Computed properties of MoCo2 (Fd-3m)

The starting structure is that of TiCo2 (Fd-3m), with Ti replaced by Mo.

How was it computed?
We optimised the atoms and lattice with plane-wave PBEsol in our DFT code, keeping the symmetry. For comparison we relaxed it with the machine-learned potential SevenNet-0, r2SCAN (our DFT code) and PBE (VASP).

Computing times, on virtual CPUs of a shared Intel Xeon (Granite Rapids) server
Method | k-points | One run
PBEsol (our DFT code) | 10×10×10 | 88 s on 1 CPU
PBE (VASP) | 10×10×10 | not given
r2SCAN (our DFT code) | 10×10×10 | 2.3 min on 2 CPUs
SevenNet-0 | n/a | under 1 s on 1 CPU
One run is the wall time to compute the 6-atom cell from scratch, at fixed geometry with those k-points, plus any analysis of its bands, orbitals and charges, which differs between methods.

The density of states is a broadened average over interpolated bands, and can be 20% or more from the value at the Fermi level itself. The spins were started parallel, and another order may lie lower.

Where are the atoms?
The crystal is cubic (Fd-3m). Its primitive cell in POSCAR format:
MoCo2
1.0
0 3.267 3.267
3.267 0 3.267
3.267 3.267 0
Co Mo
4 2
Direct
0.625 0.125 0.125
0.125 0.125 0.125
0.125 0.125 0.625
0.125 0.625 0.125
0.5 0.5 0.5
0.75 0.75 0.75

What is known of its stability?
At 0 K, PBEsol finds no imaginary vibration at the zone centre.

What does the calculation predict?
Property | Method and value
Formation energy (eV/atom) | PBEsol gives −0.005, SevenNet-0 gives −0.068
Spin moment per atom (μB) | PBEsol gives 0.38, r2SCAN gives 1.36, PBE gives 0.59
Volume per atom (Å³) | PBEsol gives 11.62, SevenNet-0 gives 12.24
Bulk modulus (GPa) | PBEsol gives 271, SevenNet-0 gives 266
Density of states at E_F (states/eV per atom) | PBEsol gives 1.68, r2SCAN gives 0.95, PBE gives 1.58
Shear modulus (GPa) | PBEsol gives 138, SevenNet-0 gives 64
Highest phonon at Γ (cm⁻¹) | PBEsol gives 416, SevenNet-0 gives 397

It has no band gap in PBEsol, and the states at the Fermi level are mainly Co d and Mo d. The force field EAM disagrees on the bulk modulus, giving 176 GPa.